Relaxed structures from a DFT study of interstitial Cu in HfO2 (P21/c)

They can include metastable forms and reference structures, such as a clean host or a free molecule. Learned potentials proposed many of the starting structures, and made any amorphous part.

A periodic cell (CuHf24O48, charge +1), relaxed in DD-RSH-CAM:
73
Lattice="5.9776 -5.1817 -5.2301 5.9776 5.1817 -5.2301 3.3847 0 10.4407" pbc="T T T"
O 8.528 0.866 -7.034
Hf 10.275 -0.26 -6.878
Hf 7.329 -2.799 -6.316
Hf 7.319 2.377 -6.319
O 9.061 -1.708 -6.032
O 10.856 1.213 -5.361
O 6.21 -1.263 -5.096
O 11.387 -1.295 -5.141
O 6.23 3.927 -5.135
Cu 9.279 0.312 -4.565
O 8.09 -3.483 -4.459
O 7.988 1.789 -4.358
Hf 9.814 -2.438 -4.158
Hf 12.044 0.186 -3.699
Hf 6.763 0.19 -3.643
O 8.516 -0.979 -3.375
O 5.338 -3.861 -2.751
O 10.423 1.339 -2.755
O 5.287 1.326 -2.712
O 5.832 3.816 -2.552
O 5.768 -1.339 -2.479
O 10.885 -1.329 -2.514
O 7.627 -4.304 -1.826
O 7.62 0.842 -1.819
O 2.513 0.876 -1.819
O 12.745 0.865 -1.835
Hf 4.204 -0.216 -1.512
Hf 9.337 -0.235 -1.497
Hf 14.473 -0.214 -1.541
Hf 6.464 -2.812 -1.081
Hf 6.478 2.371 -1.082
O 3.051 -1.717 -0.765
O 8.158 -1.724 -0.784
O 8.189 3.452 -0.812
O 4.9 1.243 -0.104
O 10.005 1.24 -0.123
O 5.363 -1.263 0.131
O 10.466 -1.266 0.113
O 7.192 -3.474 0.784
O 7.221 1.703 0.785
O 12.305 1.7 0.779
Hf 8.916 -2.393 1.09
Hf 3.81 -2.274 1.126
Hf 8.93 2.793 1.079
Hf 0.922 0.223 1.501
Hf 6.056 0.212 1.533
Hf 11.13 0.204 1.523
O 7.745 -0.892 1.822
O 12.854 -0.894 1.769
O 2.642 -0.826 1.823
O 7.757 4.296 1.808
O 9.577 -3.856 2.486
O 4.481 1.327 2.502
O 9.589 1.325 2.496
O 4.929 -1.322 2.738
O 10.051 -1.336 2.727
O 10.055 3.837 2.72
O 6.783 0.877 3.399
Hf 3.366 -0.2 3.72
Hf 8.48 -0.227 3.697
Hf 5.59 -2.814 4.132
Hf 5.599 2.373 4.133
O 7.297 -1.726 4.422
O 7.309 3.461 4.406
O 9.152 -3.92 5.093
O 9.139 1.246 5.108
O 4.028 1.259 5.108
O 4.504 -1.265 5.341
O 6.34 1.703 5.998
Hf 8.027 -2.393 6.293
Hf 8.056 2.786 6.263
Hf 5.165 0.207 6.742
O 6.87 -0.886 7.044

A periodic cell (CuHf24O48, net moment 1 μB), relaxed in DD-RSH-CAM:
73
Lattice="5.9776 -5.1817 -5.2301 5.9776 5.1817 -5.2301 3.3847 0 10.4407" pbc="T T T"
O 8.512 0.871 -7.029
Hf 10.263 -0.235 -6.791
Hf 7.328 -2.822 -6.317
Hf 7.308 2.377 -6.315
O 9.093 -1.832 -6.125
O 10.941 1.321 -5.378
O 11.508 -1.321 -5.181
O 6.21 -1.269 -5.095
O 6.231 3.921 -5.139
O 8.075 -3.482 -4.466
Cu 9.235 0.26 -4.492
O 8.005 1.766 -4.363
Hf 9.802 -2.362 -4.206
Hf 12 0.186 -3.735
Hf 6.755 0.18 -3.628
O 8.417 -1.055 -3.28
O 5.349 -3.853 -2.752
O 10.406 1.345 -2.753
O 5.277 1.33 -2.712
O 5.838 3.822 -2.555
O 5.743 -1.333 -2.471
O 10.886 -1.313 -2.506
O 7.644 -4.302 -1.833
O 2.484 0.826 -1.814
O 7.624 0.842 -1.822
O 12.73 0.862 -1.843
Hf 14.452 -0.216 -1.556
Hf 4.199 -0.21 -1.502
Hf 9.331 -0.241 -1.49
Hf 6.49 -2.803 -1.094
Hf 6.482 2.381 -1.105
O 3.051 -1.728 -0.777
O 8.225 3.438 -0.835
O 8.163 -1.702 -0.734
O 10.012 1.237 -0.12
O 4.911 1.255 -0.115
O 10.478 -1.267 0.121
O 5.364 -1.228 0.129
O 7.217 -3.478 0.794
O 7.236 1.696 0.777
O 12.302 1.708 0.781
Hf 8.909 -2.387 1.104
Hf 3.826 -2.285 1.103
Hf 8.925 2.797 1.069
Hf 0.918 0.22 1.503
Hf 6.046 0.237 1.525
Hf 11.142 0.201 1.534
O 7.739 -0.882 1.835
O 12.858 -0.874 1.785
O 2.651 -0.829 1.803
O 7.743 4.288 1.803
O 9.575 -3.861 2.487
O 9.583 1.327 2.499
O 4.488 1.351 2.491
O 4.94 -1.323 2.729
O 10.047 -1.336 2.736
O 10.046 3.831 2.713
O 6.78 0.883 3.41
Hf 3.377 -0.195 3.698
Hf 8.475 -0.223 3.7
Hf 5.59 -2.816 4.128
Hf 5.588 2.38 4.13
O 7.299 -1.732 4.42
O 7.302 3.464 4.415
O 9.13 -3.934 5.091
O 9.134 1.246 5.114
O 4.031 1.257 5.104
O 4.514 -1.262 5.335
O 6.332 1.714 6.013
Hf 8.029 -2.401 6.301
Hf 8.045 2.81 6.286
Hf 5.167 0.203 6.738
O 6.874 -0.881 7.03

A periodic cell (CuHf24O48, charge -1), relaxed in DD-RSH-CAM:
73
Lattice="5.9776 -5.1817 -5.2301 5.9776 5.1817 -5.2301 3.3847 0 10.4407" pbc="T T T"
O 8.416 0.858 -7.027
Hf 10.177 -0.196 -6.75
Hf 7.322 -2.823 -6.381
Hf 7.29 2.404 -6.326
O 9.021 -1.729 -6.035
O 10.818 1.252 -5.315
O 11.385 -1.251 -5.158
O 6.256 -1.199 -5.138
O 6.182 3.965 -5.132
O 8.024 1.762 -4.437
Hf 9.904 -2.413 -4.251
Hf 4.724 -2.391 -4.097
Hf 9.762 2.824 -4.132
Hf 12.006 0.249 -3.736
Hf 6.842 0.302 -3.726
Hf 6.864 -4.875 -3.634
Cu 7.448 -2.36 -3.46
O 8.652 -0.832 -3.505
O 5.325 1.402 -2.774
O 5.065 -3.917 -2.667
O 10.434 1.338 -2.733
O 10.915 -1.333 -2.545
O 5.76 3.869 -2.516
O 5.643 -1.173 -2.441
O 2.523 0.955 -1.971
O 7.645 0.878 -1.867
O 12.753 0.898 -1.864
O 7.549 -4.461 -1.69
Hf 9.365 -0.206 -1.561
Hf 14.462 -0.196 -1.563
Hf 4.143 -0.18 -1.508
Hf 6.401 -2.793 -1.163
Hf 6.485 2.397 -1.153
O 3.008 -1.688 -0.781
O 8.148 -1.693 -0.842
O 8.211 3.406 -0.823
O 4.969 1.28 -0.178
O 10.009 1.251 -0.139
O 10.464 -1.253 0.068
O 5.312 -1.245 0.13
O 2.353 1.453 0.548
O 7.184 -3.443 0.766
O 7.2 1.717 0.771
O 12.325 1.691 0.766
Hf 8.894 -2.379 1.027
Hf 8.901 2.804 1.066
Hf 6.037 0.198 1.497
Hf 11.126 0.223 1.504
O 2.605 -0.888 1.849
O 7.735 -0.88 1.794
O 12.785 -0.907 1.809
O 7.733 4.316 1.777
O 9.559 -3.852 2.435
O 4.474 1.325 2.45
O 9.548 1.34 2.463
O 4.948 -1.339 2.723
O 10.025 -1.345 2.686
O 10.031 3.859 2.701
O 6.773 0.877 3.373
Hf 3.35 -0.232 3.681
Hf 8.479 -0.214 3.675
Hf 5.616 -2.797 4.145
Hf 5.594 2.379 4.093
O 7.324 -1.707 4.43
O 7.279 3.501 4.386
O 9.157 -3.889 5.053
O 4.023 1.269 5.054
O 9.116 1.288 5.072
O 4.491 -1.263 5.315
O 6.342 1.714 5.937
Hf 8.03 2.858 6.279
Hf 5.169 0.219 6.677
O 6.821 -0.897 7.023

A periodic cell (CuHf24O48, charge +1), relaxed in HSE06:
73
Lattice="5.9776 -5.1817 -5.2301 5.9776 5.1817 -5.2301 3.3847 0 10.4407" pbc="T T T"
O 8.481 0.862 -7.035
Hf 10.184 -0.219 -6.741
Hf 7.316 -2.804 -6.322
Hf 7.324 2.376 -6.314
O 9.037 -1.731 -6.008
O 10.873 1.241 -5.335
O 6.242 -1.252 -5.14
O 11.351 -1.263 -5.103
O 6.221 3.921 -5.099
O 8.081 1.711 -4.444
O 7.981 -3.382 -4.343
Hf 9.82 2.749 -4.165
Hf 9.791 -2.268 -4.102
Hf 6.895 0.226 -3.727
Hf 12.03 0.216 -3.7
Hf 6.755 -4.987 -3.646
O 8.625 -0.814 -3.42
O 5.274 -3.851 -2.711
O 5.328 1.324 -2.742
O 10.45 1.331 -2.727
O 5.843 -1.369 -2.556
O 10.919 -1.32 -2.494
O 5.777 3.84 -2.481
O 7.618 -4.354 -1.811
O 2.543 0.857 -1.792
O 7.618 0.866 -1.811
O 12.754 0.868 -1.819
Hf 4.296 -0.268 -1.645
Hf 9.348 -0.2 -1.511
Hf 14.461 -0.229 -1.536
Hf 6.48 -2.814 -1.091
Hf 6.461 2.367 -1.081
O 3.092 -1.732 -0.825
O 8.201 -1.743 -0.829
O 8.165 3.445 -0.803
O 4.855 1.208 -0.119
O 9.997 1.257 -0.119
O 5.433 -1.298 0.08
O 10.492 -1.262 0.108
Cu 3.299 0.323 0.684
O 7.216 -3.469 0.795
O 7.18 1.719 0.797
O 12.312 1.713 0.781
Hf 8.933 -2.386 1.077
Hf 8.917 2.79 1.09
Hf 6.06 0.187 1.534
Hf 11.14 0.21 1.512
O 2.54 -0.972 1.841
O 7.762 -0.877 1.795
O 12.856 -0.875 1.8
O 7.751 4.3 1.807
O 9.58 -3.854 2.498
O 4.44 1.349 2.49
O 9.566 1.327 2.489
O 4.915 -1.33 2.712
O 10.064 -1.346 2.715
O 10.06 3.842 2.724
O 6.761 0.854 3.41
Hf 3.365 -0.235 3.738
Hf 8.497 -0.216 3.69
Hf 5.595 -2.81 4.131
Hf 5.59 2.368 4.135
O 7.314 -1.732 4.392
O 7.306 3.447 4.411
O 9.131 -3.937 5.108
O 4.02 1.239 5.113
O 9.14 1.26 5.098
O 4.498 -1.265 5.34
O 6.321 1.712 6.025
Hf 8.06 -2.391 6.263
Hf 8.03 2.79 6.297
Hf 5.15 0.204 6.752
O 6.881 -0.884 6.985

A periodic cell (CuHf24O48, charge +2, net moment 1 μB), relaxed in DD-RSH-CAM:
73
Lattice="5.9776 -5.1817 -5.2301 5.9776 5.1817 -5.2301 3.3847 0 10.4407" pbc="T T T"
O 8.526 0.827 -6.959
Hf 10.442 -0.216 -6.927
Hf 7.289 -2.813 -6.338
Hf 7.255 2.44 -6.331
O 9.048 -1.64 -6.036
O 10.861 1.223 -5.377
O 11.362 -1.273 -5.164
Cu 8.544 0 -5.234
O 6.23 3.927 -5.153
O 6.225 -1.225 -5.091
O 8.094 -3.445 -4.462
O 8.039 1.639 -4.432
Hf 9.832 -2.442 -4.138
Hf 9.798 2.812 -4.131
Hf 12.011 0.209 -3.721
O 8.561 -0.828 -3.51
Hf 6.645 0.215 -3.542
O 5.364 -3.852 -2.775
O 10.418 1.321 -2.754
O 5.224 1.369 -2.665
O 5.885 3.811 -2.574
O 5.744 -1.332 -2.464
O 10.861 -1.34 -2.539
O 7.62 -4.327 -1.841
O 7.589 0.848 -1.808
O 2.486 0.883 -1.804
O 12.722 0.878 -1.84
Hf 14.437 -0.192 -1.563
Hf 4.157 -0.221 -1.478
Hf 9.346 -0.189 -1.54
Hf 6.483 -2.802 -1.084
Hf 6.472 2.374 -1.053
O 3.015 -1.738 -0.776
O 8.18 -1.717 -0.844
O 8.181 3.447 -0.805
O 9.998 1.248 -0.128
O 4.879 1.254 -0.085
O 5.34 -1.275 0.124
O 10.473 -1.249 0.1
O 7.187 -3.455 0.775
O 7.198 1.711 0.803
O 12.291 1.715 0.815
Hf 8.913 -2.38 1.064
Hf 8.914 2.804 1.077
Hf 0.974 0.219 1.47
Hf 6.035 0.19 1.535
Hf 11.125 0.187 1.512
O 2.646 -0.883 1.795
O 7.749 -0.879 1.812
O 12.883 -0.851 1.781
O 7.731 4.311 1.795
O 9.564 -3.835 2.472
O 4.465 1.316 2.502
O 9.611 1.339 2.51
O 4.929 -1.348 2.73
O 10.054 -1.322 2.726
O 10.029 3.864 2.7
O 6.763 0.87 3.407
Hf 3.365 -0.219 3.704
Hf 8.46 -0.21 3.692
Hf 5.581 -2.804 4.138
Hf 5.58 2.377 4.125
O 7.306 -1.728 4.427
O 7.296 3.47 4.399
O 9.154 -3.909 5.078
O 4.019 1.257 5.097
O 9.109 1.271 5.135
O 4.497 -1.258 5.335
O 6.313 1.733 6.006
Hf 8.01 -2.381 6.286
Hf 8.022 2.806 6.255
Hf 5.151 0.218 6.729
O 6.874 -0.857 7.043

A periodic cell (CuHf24O48, charge +2, atomic moments summing to 0.9 μB), relaxed in r2SCAN:
73
Lattice="5.9776 -5.1817 -5.2301 5.9776 5.1817 -5.2301 3.3847 0 10.4407" pbc="T T T"
O 8.535 0.838 -6.961
Hf 10.441 -0.213 -6.915
Hf 7.275 -2.819 -6.332
Hf 7.251 2.437 -6.331
O 9.05 -1.659 -6.056
O 10.866 1.234 -5.377
O 11.371 -1.265 -5.163
Cu 8.545 0 -5.233
O 6.22 -1.237 -5.091
O 6.242 3.926 -5.15
O 8.085 -3.434 -4.444
O 8.036 1.659 -4.412
Hf 9.836 -2.439 -4.138
Hf 9.811 2.819 -4.136
Hf 12.009 0.216 -3.721
Hf 6.646 0.211 -3.555
O 8.553 -0.839 -3.507
O 5.356 -3.849 -2.773
O 10.404 1.323 -2.754
O 5.217 1.371 -2.669
O 5.893 3.81 -2.57
O 5.753 -1.334 -2.466
O 10.873 -1.341 -2.539
O 7.616 -4.34 -1.825
O 7.582 0.837 -1.797
O 2.479 0.876 -1.788
O 12.714 0.863 -1.823
Hf 14.437 -0.2 -1.56
Hf 4.16 -0.222 -1.481
Hf 9.351 -0.19 -1.538
Hf 6.485 -2.804 -1.087
Hf 6.469 2.371 -1.057
O 8.191 -1.729 -0.859
O 3.024 -1.749 -0.794
O 8.188 3.434 -0.822
O 9.984 1.245 -0.126
O 4.867 1.255 -0.088
O 5.358 -1.264 0.119
O 10.488 -1.246 0.098
O 7.187 -3.441 0.793
O 7.192 1.725 0.817
O 12.28 1.726 0.829
Hf 8.917 -2.376 1.067
Hf 8.917 2.809 1.076
Hf 0.971 0.222 1.472
Hf 6.034 0.199 1.532
Hf 11.121 0.188 1.51
O 2.653 -0.876 1.78
O 7.757 -0.864 1.795
O 12.889 -0.839 1.769
O 7.737 4.323 1.779
O 9.549 -3.833 2.477
O 4.453 1.318 2.502
O 9.599 1.339 2.51
O 4.944 -1.349 2.725
O 10.067 -1.324 2.727
O 10.04 3.863 2.7
O 6.757 0.858 3.422
Hf 3.37 -0.225 3.704
Hf 8.462 -0.218 3.693
Hf 5.576 -2.807 4.135
Hf 5.577 2.372 4.126
O 7.307 -1.742 4.409
O 7.302 3.456 4.385
O 9.136 -3.919 5.082
O 4.007 1.256 5.099
O 9.101 1.263 5.134
O 4.509 -1.257 5.334
O 6.306 1.744 6.023
Hf 8.008 -2.38 6.289
Hf 8.025 2.809 6.259
Hf 5.146 0.223 6.729
O 6.877 -0.845 7.028

A periodic cell (CuHf24O48, atomic moments summing to 0.8 μB), relaxed in r2SCAN:
73
Lattice="5.9776 -5.1817 -5.2301 5.9776 5.1817 -5.2301 3.3847 0 10.4407" pbc="T T T"
O 8.407 0.838 -7.005
Hf 10.16 -0.213 -6.747
Hf 7.298 -2.835 -6.37
Hf 7.277 2.39 -6.323
O 9.018 -1.76 -6.045
O 10.791 1.231 -5.301
O 11.37 -1.259 -5.143
O 6.238 -1.239 -5.11
O 6.183 3.945 -5.116
O 8.209 -3.64 -4.563
O 8.002 1.774 -4.413
Hf 9.886 -2.408 -4.221
Hf 9.746 2.816 -4.129
Hf 11.973 0.224 -3.702
Hf 6.825 0.31 -3.729
Hf 6.826 -4.949 -3.643
O 8.633 -0.817 -3.499
Cu 7.401 -2.329 -3.364
O 5.28 1.363 -2.752
O 5.114 -3.905 -2.674
O 10.393 1.332 -2.716
O 5.705 -1.275 -2.483
O 10.897 -1.344 -2.525
O 5.759 3.843 -2.51
O 2.489 0.879 -1.877
O 7.602 0.852 -1.835
O 12.714 0.865 -1.817
O 7.542 -4.438 -1.714
Hf 4.172 -0.216 -1.529
Hf 9.335 -0.213 -1.533
Hf 14.436 -0.215 -1.544
Hf 6.382 -2.832 -1.072
Hf 6.455 2.375 -1.122
O 3.022 -1.724 -0.807
O 8.135 -1.725 -0.834
O 8.182 3.403 -0.826
O 4.904 1.255 -0.152
O 9.964 1.241 -0.122
O 5.325 -1.264 0.122
O 10.452 -1.262 0.088
O 7.158 -3.453 0.814
O 7.163 1.721 0.8
O 12.271 1.708 0.797
Hf 8.885 -2.385 1.054
Hf 8.88 2.8 1.078
Hf 6.01 0.192 1.514
Hf 11.093 0.21 1.518
O 2.587 -0.883 1.828
O 7.724 -0.874 1.791
O 12.789 -0.886 1.798
O 7.716 4.314 1.79
O 9.531 -3.857 2.464
O 4.439 1.321 2.472
O 9.518 1.332 2.481
O 10.019 -1.353 2.704
O 4.926 -1.347 2.723
O 10.024 3.847 2.712
O 6.738 0.851 3.409
Hf 3.336 -0.236 3.693
Hf 8.455 -0.225 3.685
Hf 5.565 -2.812 4.14
Hf 5.563 2.363 4.116
O 7.298 -1.739 4.412
O 7.27 3.463 4.392
O 9.126 -3.907 5.091
O 3.985 1.253 5.082
O 9.09 1.268 5.087
O 4.481 -1.269 5.327
O 6.297 1.72 5.996
Hf 8.026 -2.402 6.315
Hf 8.001 2.833 6.291
Hf 5.131 0.206 6.71
O 6.833 -0.88 7.008
